Relaxed structures: CuAlSnSe4

In CuAlSnSe4, every Se atom was replaced by S or Te. Each began in the structure of CuAlSnSe4, and the atoms and the lattice relaxed within its symmetry.

CuAlSnSe4 (I-4), relaxed in AM05 (SIESTA):
{"group": "I-4", "cell": {"a": 5.547, "c": 11.303}, "sites": [["Al", "2b", 0, 0, 0.5], ["Cu", "2a", 0, 0, 0], ["Se", "8g", 0.2214, 0.7214, 0.1243], ["Sn", "2d", 0, 0.5, 0.75]]}

CuAlSnS4 (I-4), relaxed in HSE06 (our DFT code):
{"group": "I-4", "cell": {"a": 5.397, "c": 10.613}, "sites": [["Al", "2b", 0, 0, 0.5], ["Cu", "2a", 0, 0, 0], ["S", "8g", 0.2331, 0.2539, 0.3782], ["Sn", "2d", 0, 0.5, 0.75]]}

CuAlSnS4 (I-4), relaxed in PBEsol (our DFT code):
{"group": "I-4", "cell": {"a": 5.261, "c": 10.656}, "sites": [["Al", "2b", 0, 0, 0.5], ["Cu", "2a", 0, 0, 0], ["S", "8g", 0.2284, 0.2693, 0.3776], ["Sn", "2d", 0, 0.5, 0.75]]}

CuAlSnS4 (I-4), relaxed in r2SCAN (our DFT code):
{"group": "I-4", "cell": {"a": 5.338, "c": 10.684}, "sites": [["Al", "2b", 0, 0, 0.5], ["Cu", "2a", 0, 0, 0], ["S", "8g", 0.2323, 0.2602, 0.3789], ["Sn", "2d", 0, 0.5, 0.75]]}

CuAlSnS4 (I-4), relaxed in LAK (VASP):
{"group": "I-4", "cell": {"a": 5.42, "c": 10.768}, "sites": [["Al", "2b", 0, 0, 0.5], ["Cu", "2a", 0, 0, 0], ["S", "8g", 0.2328, 0.2526, 0.3794], ["Sn", "2d", 0, 0.5, 0.75]]}

CuAlSnTe4 (I-4), relaxed in PBEsol (our DFT code):
{"group": "I-4", "cell": {"a": 5.942, "c": 12.011}, "sites": [["Al", "2b", 0, 0, 0.5], ["Cu", "2a", 0, 0, 0], ["Sn", "2d", 0, 0.5, 0.75], ["Te", "8g", 0.2126, 0.7237, 0.1253]]}

CuAlSnTe4 (I-4), relaxed in r2SCAN (our DFT code):
{"group": "I-4", "cell": {"a": 6.057, "c": 12.113}, "sites": [["Al", "2b", 0, 0, 0.5], ["Cu", "2a", 0, 0, 0], ["Sn", "2d", 0, 0.5, 0.75], ["Te", "8g", 0.2237, 0.7305, 0.1232]]}

CuAlSnTe4 (I-4), relaxed in LAK (VASP):
{"group": "I-4", "cell": {"a": 6.188, "c": 12.321}, "sites": [["Al", "2b", 0, 0, 0.5], ["Cu", "2a", 0, 0, 0], ["Sn", "2d", 0, 0.5, 0.75], ["Te", "8g", 0.2287, 0.7307, 0.1224]]}

CuAlSnTe4 (I-4), relaxed in AM05 (SIESTA):
{"group": "I-4", "cell": {"a": 5.975, "c": 12.123}, "sites": [["Al", "2b", 0, 0, 0.5], ["Cu", "2a", 0, 0, 0], ["Sn", "2d", 0, 0.5, 0.75], ["Te", "8g", 0.2132, 0.7223, 0.1247]]}

CuAlSnS4 (I-4), held on the lattice of CuAlSnSe4, relaxed in HSE06 (our DFT code):
{"group": "I-4", "cell": {"a": 5.662, "c": 11.102}, "sites": [["Al", "2b", 0, 0, 0.5], ["Cu", "2a", 0, 0, 0], ["S", "8g", 0.2317, 0.7517, 0.6153], ["Sn", "2d", 0, 0.5, 0.75]]}

CuAlSnS4 (I-4), held on the lattice of CuAlSnSe4, relaxed in PBEsol (our DFT code):
{"group": "I-4", "cell": {"a": 5.518, "c": 11.151}, "sites": [["Al", "2b", 0, 0, 0.5], ["Cu", "2a", 0, 0, 0], ["S", "8g", 0.247, 0.2482, 0.3856], ["Sn", "2d", 0, 0.5, 0.75]]}

CuAlSnS4 (I-4), held on the lattice of CuAlSnSe4, relaxed in r2SCAN (our DFT code):
{"group": "I-4", "cell": {"a": 5.609, "c": 11.185}, "sites": [["Al", "2b", 0, 0, 0.5], ["Cu", "2a", 0, 0, 0], ["S", "8g", 0.2388, 0.7512, 0.6139], ["Sn", "2d", 0, 0.5, 0.75]]}

CuAlSnS4 (I-4), held on the lattice of CuAlSnSe4, relaxed in LAK (VASP):
{"group": "I-4", "cell": {"a": 5.712, "c": 11.332}, "sites": [["Al", "2b", 0, 0, 0.5], ["Cu", "2a", 0, 0, 0], ["S", "8g", 0.2296, 0.7515, 0.6136], ["Sn", "2d", 0, 0.5, 0.75]]}
